Relaxed structures from a DFT study of Si (Fd-3m) with C on 0.463% of the Si sites (2.3×10²⁰ cm⁻³); periodic array of neutral dopants, at the undoped r2SCAN lattice

They can include metastable forms, forms that only their symmetry keeps from distorting, and reference structures, such as a clean host or a free molecule. Many lattices were held, and may come from another functional.

A doped cell (1 C and 215 Si atoms), relaxed in r2SCAN on the undoped crystal's lattice:
216
Lattice="16.333 0 0 0 16.333 0 0 0 16.333" pbc="T T T"
Si 0.753 0.673 0.608
Si 6.052 0.688 0.608
Si 3.41 3.33 0.608
Si 3.395 14.364 0.608
Si 11.569 0.681 0.679
Si 8.846 3.403 0.681
Si 14.302 3.397 0.675
Si 0.686 6.114 0.675
Si 6.125 6.124 0.681
Si 11.571 6.124 0.678
Si 3.403 8.847 0.679
Si 8.846 8.848 0.678
Si 14.293 8.846 0.678
Si 0.68 11.57 0.681
Si 6.12 11.58 0.675
Si 11.568 11.571 0.678
Si 8.836 14.297 0.675
Si 14.292 14.291 0.681
Si 4.766 2.044 2.035
Si 10.206 2.041 2.04
Si 15.701 2.037 1.993
Si 2.046 4.715 1.993
Si 7.486 4.764 2.042
Si 12.935 4.76 2.038
Si 4.763 7.484 2.04
Si 10.209 7.487 2.041
Si 15.656 7.481 2.038
Si 2.043 10.21 2.04
Si 7.482 10.213 2.038
Si 12.93 10.207 2.041
Si 10.203 12.934 2.038
Si 15.652 12.93 2.042
Si 4.759 12.979 1.993
Si 2.039 15.65 2.035
Si 7.437 15.657 1.993
Si 12.933 15.653 2.04
Si 3.403 0.681 3.395
Si 8.819 0.679 3.375
Si 14.319 0.682 3.375
Si 0.686 3.397 3.392
Si 6.125 3.403 3.402
Si 11.571 3.401 3.401
Si 3.401 6.097 3.375
Si 8.847 6.125 3.403
Si 14.293 6.124 3.401
Si 0.683 8.846 3.401
Si 6.123 8.848 3.401
Si 11.569 8.847 3.403
Si 3.404 11.597 3.375
Si 8.846 11.571 3.401
Si 14.291 11.569 3.403
Si 0.68 14.291 3.402
Si 6.12 14.297 3.392
Si 11.568 14.294 3.401
Si 2.043 2.04 4.761
Si 7.484 2.041 4.761
Si 12.943 2.038 4.751
Si 4.763 4.762 4.761
Si 10.209 4.763 4.765
Si 15.656 4.76 4.759
Si 2.045 7.474 4.751
Si 7.485 7.487 4.765
Si 12.931 7.485 4.763
Si 4.76 10.221 4.751
Si 10.207 10.209 4.763
Si 15.653 10.207 4.765
Si 2.043 12.932 4.761
Si 7.482 12.934 4.759
Si 12.93 12.931 4.765
Si 4.762 15.654 4.761
Si 10.196 15.656 4.751
Si 15.654 15.653 4.761
Si 0.682 0.681 6.125
Si 6.124 0.681 6.125
Si 11.569 0.681 6.125
Si 3.403 3.402 6.125
Si 8.846 3.401 6.126
Si 14.293 3.401 6.124
Si 0.683 6.124 6.124
Si 6.123 6.124 6.126
Si 11.569 6.125 6.125
Si 3.403 8.847 6.125
Si 8.847 8.847 6.125
Si 14.291 8.847 6.125
Si 0.683 11.571 6.126
Si 6.123 11.571 6.124
Si 11.569 11.569 6.125
Si 3.403 14.293 6.125
Si 8.846 14.294 6.124
Si 14.293 14.294 6.126
Si 4.762 2.04 7.489
Si 10.196 2.038 7.498
Si 15.654 2.041 7.488
Si 2.043 4.762 7.488
Si 7.482 4.76 7.491
Si 12.93 4.763 7.485
Si 4.76 7.474 7.498
Si 10.207 7.485 7.487
Si 15.653 7.487 7.485
Si 2.045 10.221 7.498
Si 7.485 10.207 7.485
Si 12.931 10.209 7.487
Si 4.763 12.932 7.488
Si 10.209 12.931 7.485
Si 15.656 12.934 7.491
Si 2.043 15.654 7.489
Si 7.484 15.653 7.488
Si 12.943 15.656 7.498
Si 0.68 3.403 8.848
Si 11.568 3.401 8.848
Si 8.846 6.124 8.848
Si 14.291 6.125 8.847
Si 0.683 8.848 8.848
Si 6.123 8.846 8.848
Si 11.569 8.847 8.847
Si 8.847 11.569 8.847
Si 14.293 11.571 8.848
Si 6.125 14.291 8.848
Si 11.571 14.294 8.848
Si 3.403 0.681 8.854
Si 8.819 0.682 8.875
Si 14.319 0.679 8.875
Si 6.12 3.397 8.858
Si 3.404 6.097 8.875
Si 3.401 11.597 8.875
Si 0.686 14.297 8.858
Si 2.039 2.044 10.214
Si 12.933 2.041 10.21
Si 10.203 4.76 10.212
Si 15.652 4.764 10.208
Si 2.043 7.484 10.21
Si 7.482 7.481 10.212
Si 12.93 7.487 10.209
Si 4.763 10.21 10.21
Si 10.209 10.207 10.209
Si 15.656 10.213 10.212
Si 7.486 12.93 10.208
Si 12.935 12.934 10.212
Si 4.766 15.65 10.214
Si 10.206 15.653 10.21
Si 7.437 2.037 10.257
Si 4.759 4.715 10.257
Si 2.046 12.979 10.257
Si 15.701 15.657 10.257
Si 0.753 0.688 11.642
Si 6.052 0.673 11.642
Si 11.569 0.681 11.57
Si 3.395 3.33 11.642
Si 8.836 3.397 11.575
Si 14.292 3.403 11.569
Si 0.68 6.124 11.569
Si 6.12 6.114 11.575
Si 11.568 6.124 11.571
Si 3.403 8.847 11.57
Si 8.846 8.846 11.571
Si 14.293 8.848 11.571
Si 0.686 11.58 11.575
Si 6.125 11.57 11.569
Si 11.571 11.571 11.571
Si 8.846 14.291 11.569
Si 14.302 14.297 11.575
Si 3.41 14.364 11.642
Si 10.206 2.04 12.932
Si 15.659 2.044 12.928
Si 7.437 4.715 12.935
Si 2.039 4.758 12.928
Si 12.933 4.762 12.931
Si 4.762 7.483 12.932
Si 10.196 7.474 12.934
Si 15.654 7.484 12.931
Si 2.043 10.211 12.932
Si 7.484 10.21 12.931
Si 12.943 10.221 12.934
Si 4.766 12.936 12.928
Si 10.206 12.932 12.931
Si 15.701 12.979 12.935
Si 7.48 15.65 12.928
Si 12.933 15.654 12.932
Si 4.568 1.845 13.127
Si 2.238 15.849 13.127
C 3.403 0.681 14.291
Si 8.84 0.681 14.291
Si 14.299 0.681 14.291
Si 0.753 3.33 14.284
Si 6.052 3.33 14.299
Si 11.569 3.402 14.291
Si 3.403 6.117 14.291
Si 8.819 6.097 14.29
Si 14.319 6.097 14.293
Si 0.682 8.847 14.291
Si 6.124 8.847 14.291
Si 11.569 8.847 14.291
Si 3.403 11.577 14.291
Si 8.819 11.597 14.293
Si 14.319 11.597 14.29
Si 11.569 14.293 14.291
Si 0.753 14.364 14.299
Si 6.052 14.364 14.284
Si 2.238 1.845 15.456
Si 4.568 15.849 15.456
Si 15.701 4.715 15.648
Si 12.943 7.474 15.649
Si 10.196 10.221 15.649
Si 7.437 12.979 15.648
Si 7.48 2.044 15.655
Si 12.933 2.04 15.651
Si 4.766 4.758 15.655
Si 10.206 4.762 15.652
Si 2.043 7.483 15.651
Si 7.484 7.484 15.652
Si 4.762 10.211 15.651
Si 15.654 10.21 15.652
Si 2.039 12.936 15.655
Si 12.933 12.932 15.652
Si 10.206 15.654 15.651
Si 15.659 15.65 15.655
